Relaxed structures: BaAlGeH

In BaAlGeH, a fraction x of the Ge atoms was replaced by Si. Every composition used one cell of 12 atoms with 3 of these sites, and the atoms and the lattice relaxed.

BaAlGeH (P3m1), relaxed in PBEsol (VASP):
{"group": "P3m1", "cell": {"a": 4.328, "c": 5.092}, "sites": [["Al", "1a", 0, 0, 0.6368], ["Ba", "1b", "1/3", "2/3", 0.0979], ["Ge", "1c", "2/3", "1/3", 0.5521], ["H", "1a", 0, 0, 0.9791]]}

BaAlGeH (P3m1), relaxed in PBE (Quantum ESPRESSO):
{"group": "P3m1", "cell": {"a": 4.373, "c": 5.251}, "sites": [["Al", "1a", 0, 0, 0.6411], ["Ba", "1b", "1/3", "2/3", 0.1007], ["Ge", "1c", "2/3", "1/3", 0.5519], ["H", "1a", 0, 0, 0.9723]]}

Ba3Al3SiGe2H3 (R3), relaxed in PBE (Quantum ESPRESSO):
{"group": "R3", "cell": {"a": 7.548, "c": 15.729}, "sites": [["Al", "9b", 0.0002, 0.6698, 0.2133], ["Ba", "9b", 0.001, 0.3339, 0.7002], ["Ge", "3a", 0, 0, 0.5171], ["Ge", "3a", 0, 0, 0.8508], ["H", "9b", 0.0004, 0.6662, 0.9906], ["Si", "3a", 0, 0, 0.186]]}

Ba3Al3Si2GeH3 (R3), relaxed in PBE (Quantum ESPRESSO):
{"group": "R3", "cell": {"a": 7.524, "c": 15.712}, "sites": [["Al", "9b", 0.0031, 0.6696, 0.5461], ["Ba", "9b", 0.0004, 0.3343, 0.0336], ["Ge", "3a", 0, 0, 0.184], ["H", "9b", 0.0009, 0.6671, 0.657], ["Si", "3a", 0, 0, 0.5195], ["Si", "3a", 0, 0, 0.8525]]}

BaAlSiH (P3m1), relaxed in PBEsol (VASP):
{"group": "P3m1", "cell": {"a": 4.299, "c": 5.073}, "sites": [["Al", "1a", 0, 0, 0.6333], ["Ba", "1b", "1/3", "2/3", 0.0974], ["H", "1a", 0, 0, 0.9777], ["Si", "1c", "2/3", "1/3", 0.5576]]}

BaAlSiH (P3m1), relaxed in PBE (Quantum ESPRESSO):
{"group": "P3m1", "cell": {"a": 4.33, "c": 5.231}, "sites": [["Al", "1a", 0, 0, 0.6371], ["Ba", "1b", "1/3", "2/3", 0.1006], ["H", "1a", 0, 0, 0.9704], ["Si", "1c", "2/3", "1/3", 0.558]]}
